Relaxed structures: Ge3Si4

One point defect at a time was put into Ge3Si4: Si vacancy (site 5 of 8); Si vacancy (site 6 of 8); Si-on-Ge antisite (site 3 of 6). The perfect cell has 42 atoms. Its lattice was held, and the atoms relaxed.

Ge3Si4 (Cm), relaxed in LDA (Quantum ESPRESSO):
{"group": "Cm", "cell": {"a": 6.721, "b": 3.88, "c": 22.257, "beta": 95.78}, "sites": [["Ge", "2a", 0.0352, 0.5, 0.6059], ["Ge", "2a", 0.1064, 0, 0.3194], ["Ge", "2a", 0.2147, 0, 0.6443], ["Ge", "2a", 0.4291, 0.5, 0.7871], ["Ge", "2a", 0.4657, 0.5, 0.897], ["Ge", "2a", 0.4988, 0, 0.4963], ["Si", "2a", 0.0706, 0, 0.2117], ["Si", "2a", 0.1443, 0.5, 0.9328], ["Si", "2a", 0.1794, 0.5, 0.0382], ["Si", "2a", 0.2505, 0, 0.7514], ["Si", "2a", 0.2851, 0.5, 0.3554], ["Si", "2a", 0.3202, 0.5, 0.4605], ["Si", "2a", 0.3574, 0, 0.0722], ["Si", "2a", 0.3926, 0, 0.1779]]}

A neutral Si vacancy (site 5 of 8) in Ge3Si4 (Cm), 42-atom cell, relaxed in LDA (Quantum ESPRESSO):
41
Lattice="5.8207 -3.3606 0 5.8207 3.3606 0 -1.9402 1.1202 22.1436" pbc="T T T"
Si 9.701 0.957 1.075
Si 2.081 1.202 1.075
Si 5.681 1.201 1.074
Si 1.94 -1.12 1.583
Si 5.821 -1.12 1.583
Si 3.882 2.24 2.76
Si 1.941 -1.12 3.885
Si 5.821 -1.121 3.885
Si 7.895 -0.077 4.402
Si 3.881 0.157 4.399
Si 5.685 3.282 4.399
Ge 7.808 -0.027 6.834
Ge 3.879 0.059 6.831
Ge 5.769 3.333 6.831
Si 3.879 -2.212 7.681
Si 1.915 1.107 7.681
Si 5.841 1.108 7.682
Si 3.881 -2.223 10.048
Si 1.925 1.111 10.048
Si 5.833 1.113 10.049
Ge 5.822 -1.119 10.9
Ge 3.878 2.242 10.857
Ge 7.76 2.238 10.9
Ge 3.876 2.243 13.338
Ge 5.825 -1.118 13.365
Ge 7.761 2.235 13.365
Ge 3.881 0.005 14.259
Ge 7.765 -0.002 14.286
Ge 5.817 3.358 14.259
Si 3.882 0.002 16.669
Si 7.763 -0.001 16.709
Si 5.819 3.358 16.669
Ge 3.895 -2.231 17.518
Ge 1.94 1.103 17.518
Ge 5.809 1.127 17.519
Ge 3.907 -2.226 19.999
Ge 1.941 1.09 19.999
Ge 5.798 1.133 19.998
Si 5.874 -1.091 20.846
Si 7.762 2.18 20.846
Si 3.83 2.269 20.844

A neutral Si vacancy (site 6 of 8) in Ge3Si4 (Cm), 42-atom cell, relaxed in LDA (Quantum ESPRESSO):
41
Lattice="5.8207 -3.3606 0 5.8207 3.3606 0 -1.9402 1.1202 22.1436" pbc="T T T"
Si 3.878 -2.239 1
Si 1.964 1.124 1.002
Si 5.829 1.098 1.002
Si 5.831 -1.158 1.78
Si 1.925 -1.111 1.77
Si 3.918 2.251 1.78
Si 1.94 -1.12 4.136
Si 5.835 -1.15 4.15
Si 3.913 2.243 4.15
Si 3.892 -0.008 4.81
Si 7.774 -0.006 4.81
Ge 0.025 -0.015 5.215
Ge 3.871 0.001 7.191
Ge 7.755 0.008 7.191
Si 4.133 -2.386 7.725
Si 1.662 0.974 7.697
Si 5.808 1.434 7.697
Si 3.905 -2.255 10.08
Si 1.887 1.103 10.063
Si 5.809 1.175 10.063
Ge 1.942 -1.121 10.912
Ge 5.81 -1.091 10.908
Ge 3.85 2.235 10.908
Ge 1.945 -1.123 13.371
Ge 5.817 -1.1 13.368
Ge 3.86 2.234 13.368
Ge -0.008 0.005 14.25
Ge 3.875 0.001 14.286
Ge 7.757 0.004 14.286
Si -0.004 0.002 16.659
Si 3.879 -0.002 16.683
Si 7.761 0.002 16.683
Ge 3.883 -2.242 17.509
Ge 1.936 1.119 17.492
Ge 5.82 1.125 17.492
Ge 3.886 -2.243 19.978
Ge 1.942 1.117 19.954
Ge 5.824 1.12 19.954
Si 1.938 -1.119 20.781
Si 5.833 -1.116 20.782
Si 3.883 2.228 20.782

A neutral Si-on-Ge antisite (site 3 of 6) in Ge3Si4 (Cm), 42-atom cell, relaxed in LDA (Quantum ESPRESSO):
42
Lattice="5.8207 -3.3606 0 5.8207 3.3606 0 -1.9402 1.1202 22.1436" pbc="T T T"
Si 3.88 -2.24 0.84
Si 1.94 1.12 0.844
Si 5.821 1.12 0.844
Si 1.941 -1.12 1.6
Si 5.82 -1.12 1.597
Si 3.88 2.241 1.597
Si 1.941 -1.12 3.943
Si 5.82 -1.12 3.94
Si 3.881 2.241 3.94
Si -0.001 0.001 4.693
Si 3.881 0.001 4.693
Si 7.761 -0.001 4.693
Ge -0.002 0.001 7.079
Ge 3.882 0.001 7.079
Ge 7.761 -0.002 7.079
Si 3.877 -2.239 7.878
Si 1.94 1.117 7.879
Si 5.824 1.122 7.879
Si 3.876 -2.238 10.208
Si 1.94 1.114 10.208
Si 5.826 1.123 10.208
Ge 1.94 -1.12 11.03
Ge 5.821 -1.12 10.992
Ge 3.88 2.24 10.992
Si 1.94 -1.12 13.417
Ge 5.82 -1.12 13.417
Ge 3.88 2.241 13.417
Ge 0.029 -0.017 14.252
Ge 3.851 -0.017 14.252
Ge 7.761 0.034 14.252
Si 0.004 -0.002 16.629
Si 3.877 -0.002 16.629
Si 7.761 0.004 16.629
Ge 3.883 -2.242 17.42
Ge 1.94 1.123 17.42
Ge 5.819 1.119 17.42
Ge 3.882 -2.242 19.856
Ge 1.941 1.122 19.856
Ge 5.819 1.119 19.856
Si 1.94 -1.12 20.647
Si 5.821 -1.121 20.652
Si 3.881 2.24 20.652
